Relaxed structures: Mg3HgO4

Biaxial strain was applied to Mg3HgO4 in the (100) plane. Positive strain is tensile. Indices refer to the conventional cell of the ordered crystal (Cmmm). The atoms and the rest of the lattice relaxed, so that the only stress is the imposed one.

Mg3HgO4 (Cmmm), -0.75% biaxial strain in the (100) plane, relaxed in PBE (VASP):
{"group": "Cmmm", "cell": {"a": 6.404, "b": 8.836, "c": 3.114}, "sites": [["Hg", "2a", 0, 0, 0], ["Mg", "2b", 0, 0.5, 0], ["Mg", "4f", 0.25, 0.25, 0.5], ["O", "4h", 0.2162, 0.5, 0.5], ["O", "4i", 0, 0.2628, 0]]}

Mg3HgO4 (Cmmm), -1.5% biaxial strain in the (100) plane, relaxed in PBE (VASP):
{"group": "Cmmm", "cell": {"a": 6.445, "b": 8.769, "c": 3.091}, "sites": [["Hg", "2a", 0, 0, 0], ["Mg", "2b", 0, 0.5, 0], ["Mg", "4f", 0.25, 0.25, 0.5], ["O", "4h", 0.2153, 0.5, 0.5], ["O", "4i", 0, 0.2621, 0]]}

Mg3HgO4 (Cmmm), -2.25% biaxial strain in the (100) plane, relaxed in PBE (VASP):
{"group": "Cmmm", "cell": {"a": 6.489, "b": 8.702, "c": 3.067}, "sites": [["Hg", "2a", 0, 0, 0], ["Mg", "2b", 0, 0.5, 0], ["Mg", "4f", 0.25, 0.25, 0.5], ["O", "4h", 0.2143, 0.5, 0.5], ["O", "4i", 0, 0.2614, 0]]}

Mg3HgO4 (Cmmm), -2.25% biaxial strain in the (100) plane, other dimensions held, relaxed in PBE (VASP):
{"group": "Cmmm", "cell": {"a": 6.365, "b": 8.702, "c": 3.067}, "sites": [["Hg", "2a", 0, 0, 0], ["Mg", "2b", 0, 0.5, 0], ["Mg", "4f", 0.25, 0.25, 0.5], ["O", "4h", 0.2153, 0.5, 0.5], ["O", "4i", 0, 0.2628, 0]]}
